Relaxed structures: LaPtBi

One point defect at a time was put into LaPtBi: La vacancy; Pt vacancy. The perfect cell has 54 atoms. Its lattice was held, and the atoms relaxed.

LaPtBi (started in P63mc), relaxed in PBEsol:
{"group": "P3m1", "cell": {"a": 4.714, "c": 7.929}, "sites": [["Bi", "1b", "1/3", "2/3", 0.7659], ["Bi", "1c", "2/3", "1/3", 0.2659], ["La", "1a", 0, 0, 0.4984], ["La", "1a", 0, 0, 0.9985], ["Pt", "1b", "1/3", "2/3", 0.1762], ["Pt", "1c", "2/3", "1/3", 0.6757]]}

A neutral La vacancy in LaPtBi (P63mc), 54-atom cell, relaxed in r2SCAN:
{"group": "R3m", "cell": {"a": 14.136, "c": 24.894}, "sites": [["Bi", "9b", 0.1008, 0.2017, 0.0711], ["Bi", "9b", 0.1077, 0.2153, 0.4133], ["Bi", "9b", 0.1098, 0.5549, 0.4175], ["Bi", "9b", 0.2122, 0.1061, 0.9188], ["Bi", "9b", 0.2173, 0.4346, 0.9075], ["Bi", "9b", 0.2183, 0.1092, 0.5853], ["La", "3a", 0, 0, 0.1685], ["La", "3a", 0, 0, 0.326], ["La", "3a", 0, 0, 0.5021], ["La", "3a", 0, 0, 0.6725], ["La", "3a", 0, 0, 0.8384], ["La", "18c", 0.0052, 0.3351, 0.3361], ["La", "18c", 0.0121, 0.3448, 0.1672], ["Pt", "9b", 0.1031, 0.5515, 0.2652], ["Pt", "9b", 0.1044, 0.5522, 0.62], ["Pt", "9b", 0.1086, 0.2172, 0.2614], ["Pt", "9b", 0.2143, 0.4285, 0.0922], ["Pt", "9b", 0.2202, 0.4404, 0.7863], ["Pt", "9b", 0.2207, 0.4413, 0.4384]]}

A neutral La vacancy in LaPtBi (P63mc), 54-atom cell, relaxed in PBEsol:
{"group": "R3m", "cell": {"a": 14.142, "c": 23.788}, "sites": [["Bi", "9b", 0.0999, 0.1998, 0.0686], ["Bi", "9b", 0.1106, 0.2212, 0.411], ["Bi", "9b", 0.111, 0.2219, 0.7494], ["Bi", "9b", 0.2168, 0.1084, 0.5851], ["Bi", "9b", 0.2185, 0.1092, 0.9129], ["Bi", "9b", 0.2197, 0.4395, 0.9078], ["La", "3a", 0, 0, 0.1676], ["La", "3a", 0, 0, 0.3302], ["La", "3a", 0, 0, 0.5002], ["La", "3a", 0, 0, 0.6738], ["La", "3a", 0, 0, 0.8413], ["La", "18c", 0, 0.3337, 0.0024], ["La", "18c", 0.0136, 0.3401, 0.1675], ["Pt", "9b", 0.106, 0.553, 0.2723], ["Pt", "9b", 0.1063, 0.5531, 0.6124], ["Pt", "9b", 0.1103, 0.2206, 0.2672], ["Pt", "9b", 0.2158, 0.4316, 0.0917], ["Pt", "9b", 0.22, 0.44, 0.7821], ["Pt", "9b", 0.2212, 0.4424, 0.4478]]}

A neutral Pt vacancy in LaPtBi (P63mc), 54-atom cell, relaxed in r2SCAN:
{"group": "R3m", "cell": {"a": 14.136, "c": 24.894}, "sites": [["Bi", "3a", 0, 0, 0.1823], ["Bi", "3a", 0, 0, 0.5235], ["Bi", "3a", 0, 0, 0.8673], ["Bi", "9b", 0.0989, 0.1978, 0.6997], ["Bi", "9b", 0.1054, 0.5527, 0.0291], ["Bi", "9b", 0.1089, 0.2178, 0.0191], ["Bi", "18c", 0.0001, 0.3378, 0.5259], ["La", "9b", 0.2104, 0.1052, 0.2791], ["La", "9b", 0.2107, 0.4213, 0.617], ["La", "9b", 0.2176, 0.4351, 0.776], ["La", "9b", 0.2193, 0.1097, 0.7858], ["La", "9b", 0.2197, 0.4394, 0.1101], ["La", "9b", 0.2203, 0.4406, 0.2764], ["Pt", "3a", 0, 0, 0.0622], ["Pt", "3a", 0, 0, 0.3759], ["Pt", "9b", 0.109, 0.5545, 0.2072], ["Pt", "9b", 0.1099, 0.5549, 0.5663], ["Pt", "9b", 0.1103, 0.2205, 0.2079], ["Pt", "18c", 0.0077, 0.336, 0.7086]]}

A neutral Pt vacancy in LaPtBi (P63mc), 54-atom cell, relaxed in PBEsol:
{"group": "R3m", "cell": {"a": 14.142, "c": 23.788}, "sites": [["Bi", "3a", 0, 0, 0.1962], ["Bi", "3a", 0, 0, 0.5194], ["Bi", "3a", 0, 0, 0.8541], ["Bi", "9b", 0.1043, 0.2087, 0.0278], ["Bi", "9b", 0.1095, 0.5548, 0.3582], ["Bi", "9b", 0.1104, 0.2208, 0.3535], ["Bi", "18c", 0.0011, 0.3363, 0.8562], ["La", "9b", 0.2163, 0.4326, 0.9483], ["La", "9b", 0.2168, 0.1084, 0.612], ["La", "9b", 0.218, 0.109, 0.1147], ["La", "9b", 0.2202, 0.4404, 0.4445], ["La", "9b", 0.2203, 0.4406, 0.6096], ["La", "9b", 0.2205, 0.4411, 0.1105], ["Pt", "3a", 0, 0, 0.3895], ["Pt", "3a", 0, 0, 0.7199], ["Pt", "9b", 0.11, 0.555, 0.8922], ["Pt", "9b", 0.1107, 0.5554, 0.2142], ["Pt", "9b", 0.1109, 0.5554, 0.5467], ["Pt", "18c", 0.0022, 0.334, 0.0488]]}
